Relaxed structures: TiNb3C2N2

In TiNb3C2N2, one Nb atom in 12 (next to 2 C and 4 N) was replaced by Mo, Sb or Hf. All runs used one cell of 32 atoms, in which the atoms and the lattice relaxed.

TiNb3C2N2 (I4/mmm), relaxed in HISS:
{"group": "I4/mmm", "cell": {"a": 4.369, "c": 8.729}, "sites": [["C", "4e", 0, 0, 0.257], ["N", "4c", 0, 0.5, 0], ["Nb", "2a", 0, 0, 0], ["Nb", "4d", 0, 0.5, 0.25], ["Ti", "2b", 0, 0, 0.5]]}

TiNb3C2N2 (I4/mmm), relaxed in HSE06:
{"group": "I4/mmm", "cell": {"a": 4.381, "c": 8.756}, "sites": [["C", "4e", 0, 0, 0.2567], ["N", "4c", 0, 0.5, 0], ["Nb", "2a", 0, 0, 0], ["Nb", "4d", 0, 0.5, 0.25], ["Ti", "2b", 0, 0, 0.5]]}

Mo substituting for Nb (next to 2 C and 4 N) in TiNb3C2N2 (I4/mmm), 1 in 12, relaxed in r2SCAN:
32
Lattice="4.406 -4.4073 0 -4.406 -4.4073 0 -4.406 -0.0001 -8.7905" pbc="T T T"
C -2.202 -6.614 -6.657
C -2.204 -2.207 -6.657
Nb -4.406 -6.614 -6.592
Nb -6.61 -4.41 -6.611
Nb -2.202 -4.41 -6.611
C 0 -4.407 -6.556
Nb -4.406 -2.202 -6.631
C -4.406 -4.406 -6.545
Nb -2.204 -6.614 -4.402
N -6.609 -4.409 -4.403
Ti -4.406 -4.405 -4.411
N -2.203 -4.409 -4.403
Ti 0 -4.403 -4.396
N -4.406 -2.203 -4.413
Nb -2.202 -2.206 -4.402
N 0 -2.204 -4.393
C 0 -4.407 -2.261
Nb 0 -6.613 -2.214
C -4.406 -4.407 -2.25
Nb -2.206 -4.41 -2.193
Nb 2.206 -4.41 -2.193
Nb 0 -2.204 -2.173
C -2.204 -6.614 -2.149
C -2.202 -2.207 -2.149
Mo 0 -8.749 -0.007
Ti -2.13 -6.646 -0.008
N 0 -6.572 -0.007
Ti 2.13 -6.646 -0.008
N -2.195 -4.423 -0.007
Nb 0 -4.401 -0.008
N 2.195 -4.423 -0.007
N 0 -2.194 -0.007

Mo substituting for Nb (next to 2 C and 4 N) in TiNb3C2N2 (I4/mmm), 1 in 12, relaxed in PBEsol:
32
Lattice="4.3755 -4.376 -0.0001 -4.3755 -4.376 -0.0001 -4.3755 -0.0002 -8.7296" pbc="T T T"
C -2.187 -6.566 -6.608
Nb -6.565 -4.378 -6.564
Nb -2.186 -4.378 -6.564
Nb -4.375 -2.188 -6.578
C -2.189 -2.19 -6.608
Nb -4.375 -6.563 -6.549
C -4.375 -4.375 -6.501
C 0 -4.375 -6.518
Nb -2.187 -6.565 -4.373
N -6.564 -4.376 -4.372
Ti -4.375 -4.374 -4.378
N -2.187 -4.376 -4.372
Ti 0 -4.375 -4.367
N -4.375 -2.187 -4.379
Nb -2.188 -2.189 -4.373
N 0 -2.188 -4.365
Nb 0 -6.566 -2.195
C -4.375 -4.375 -2.228
Nb -2.19 -4.378 -2.181
C 0 -4.375 -2.242
Nb 2.19 -4.378 -2.181
Nb 0 -2.186 -2.167
C -2.189 -6.566 -2.137
C -2.187 -2.19 -2.137
Mo 0 -8.701 -0.01
Ti -2.132 -6.592 -0.007
Ti 2.132 -6.592 -0.007
N 0 -6.54 -0.007
N -2.187 -4.392 -0.007
Nb 0 -4.375 -0.006
N 2.187 -4.392 -0.007
N 0 -2.172 -0.007

Sb substituting for Nb (next to 2 C and 4 N) in TiNb3C2N2 (I4/mmm), 1 in 12, relaxed in r2SCAN:
{"group": "I4/mmm", "cell": {"a": 6.285, "c": 17.672}, "sites": [["C", "4e", 0, 0, 0.1265], ["C", "4e", 0, 0, 0.3741], ["C", "8g", 0, 0.5, 0.1223], ["N", "8f", 0.25, 0.25, 0.25], ["N", "8h", 0.2492, 0.2492, 0], ["Nb", "2b", 0, 0, 0.5], ["Nb", "4d", 0, 0.5, 0.25], ["Nb", "16m", 0.2435, 0.2435, 0.3724], ["Sb", "2a", 0, 0, 0], ["Ti", "4c", 0, 0.5, 0], ["Ti", "4e", 0, 0, 0.2544]]}

Sb substituting for Nb (next to 2 C and 4 N) in TiNb3C2N2 (I4/mmm), 1 in 12, relaxed in PBEsol:
{"group": "I4/mmm", "cell": {"a": 6.242, "c": 17.558}, "sites": [["C", "4e", 0, 0, 0.1274], ["C", "4e", 0, 0, 0.3742], ["C", "8g", 0, 0.5, 0.1224], ["N", "8f", 0.25, 0.25, 0.25], ["N", "8h", 0.2494, 0.2494, 0.5], ["Nb", "2b", 0, 0, 0.5], ["Nb", "4d", 0, 0.5, 0.25], ["Nb", "16m", 0.2443, 0.2443, 0.3726], ["Sb", "2a", 0, 0, 0], ["Ti", "4c", 0, 0.5, 0], ["Ti", "4e", 0, 0, 0.2539]]}

Sb substituting for Nb (next to 2 C and 4 N) in TiNb3C2N2 (I4/mmm), 1 in 12, relaxed in HISS:
{"group": "I4/mmm", "cell": {"a": 6.226, "c": 17.476}, "sites": [["C", "4e", 0, 0, 0.1246], ["C", "4e", 0, 0, 0.3741], ["C", "8g", 0, 0.5, 0.1216], ["N", "8f", 0.25, 0.25, 0.25], ["N", "8h", 0.2462, 0.2462, 0], ["Nb", "2b", 0, 0, 0.5], ["Nb", "4d", 0, 0.5, 0.25], ["Nb", "16m", 0.2425, 0.2425, 0.3721], ["Sb", "2a", 0, 0, 0], ["Ti", "4c", 0, 0.5, 0], ["Ti", "4e", 0, 0, 0.2553]]}

Sb substituting for Nb (next to 2 C and 4 N) in TiNb3C2N2 (I4/mmm), 1 in 12, relaxed in HSE06:
{"group": "I4/mmm", "cell": {"a": 6.246, "c": 17.54}, "sites": [["C", "4e", 0, 0, 0.1262], ["C", "4e", 0, 0, 0.3739], ["C", "8g", 0, 0.5, 0.1219], ["N", "8f", 0.25, 0.25, 0.25], ["N", "8h", 0.2484, 0.2484, 0], ["Nb", "2b", 0, 0, 0.5], ["Nb", "4d", 0, 0.5, 0.25], ["Nb", "16m", 0.243, 0.243, 0.3723], ["Sb", "2a", 0, 0, 0], ["Ti", "4c", 0, 0.5, 0], ["Ti", "4e", 0, 0, 0.2548]]}

Hf substituting for Nb (next to 2 C and 4 N) in TiNb3C2N2 (I4/mmm), 1 in 12, relaxed in r2SCAN:
{"group": "I4/mmm", "cell": {"a": 6.248, "c": 17.668}, "sites": [["C", "4e", 0, 0, 0.1286], ["C", "4e", 0, 0, 0.3727], ["C", "8g", 0, 0.5, 0.1223], ["Hf", "2a", 0, 0, 0], ["N", "8f", 0.25, 0.25, 0.25], ["N", "8h", 0.2495, 0.2495, 0], ["Nb", "2b", 0, 0, 0.5], ["Nb", "4d", 0, 0.5, 0.25], ["Nb", "16m", 0.2487, 0.2487, 0.3742], ["Ti", "4c", 0, 0.5, 0], ["Ti", "4e", 0, 0, 0.2506]]}

Hf substituting for Nb (next to 2 C and 4 N) in TiNb3C2N2 (I4/mmm), 1 in 12, relaxed in PBEsol:
{"group": "I4/mmm", "cell": {"a": 6.206, "c": 17.538}, "sites": [["C", "4e", 0, 0, 0.1287], ["C", "4e", 0, 0, 0.3728], ["C", "8g", 0, 0.5, 0.1224], ["Hf", "2a", 0, 0, 0], ["N", "8f", 0.25, 0.25, 0.25], ["N", "8h", 0.2498, 0.2498, 0.5], ["Nb", "2b", 0, 0, 0.5], ["Nb", "4d", 0, 0.5, 0.25], ["Nb", "16m", 0.2491, 0.2491, 0.3744], ["Ti", "4c", 0, 0.5, 0], ["Ti", "4e", 0, 0, 0.2506]]}

Hf substituting for Nb (next to 2 C and 4 N) in TiNb3C2N2 (I4/mmm), 1 in 12, relaxed in HISS:
{"group": "I4/mmm", "cell": {"a": 6.193, "c": 17.498}, "sites": [["C", "4e", 0, 0, 0.1293], ["C", "4e", 0, 0, 0.3722], ["C", "8g", 0, 0.5, 0.1217], ["Hf", "2a", 0, 0, 0], ["N", "8f", 0.25, 0.25, 0.25], ["N", "8h", 0.2497, 0.2497, 0], ["Nb", "2b", 0, 0, 0.5], ["Nb", "4d", 0, 0.5, 0.25], ["Nb", "16m", 0.2483, 0.2483, 0.3741], ["Ti", "4c", 0, 0.5, 0], ["Ti", "4e", 0, 0, 0.2508]]}

Hf substituting for Nb (next to 2 C and 4 N) in TiNb3C2N2 (I4/mmm), 1 in 12, relaxed in HSE06:
{"group": "I4/mmm", "cell": {"a": 6.21, "c": 17.552}, "sites": [["C", "4e", 0, 0, 0.1292], ["C", "4e", 0, 0, 0.3724], ["C", "8g", 0, 0.5, 0.1219], ["Hf", "2a", 0, 0, 0], ["N", "8f", 0.25, 0.25, 0.25], ["N", "8h", 0.2499, 0.2499, 0], ["Nb", "2b", 0, 0, 0.5], ["Nb", "4d", 0, 0.5, 0.25], ["Nb", "16m", 0.2485, 0.2485, 0.3741], ["Ti", "4c", 0, 0.5, 0], ["Ti", "4e", 0, 0, 0.2507]]}
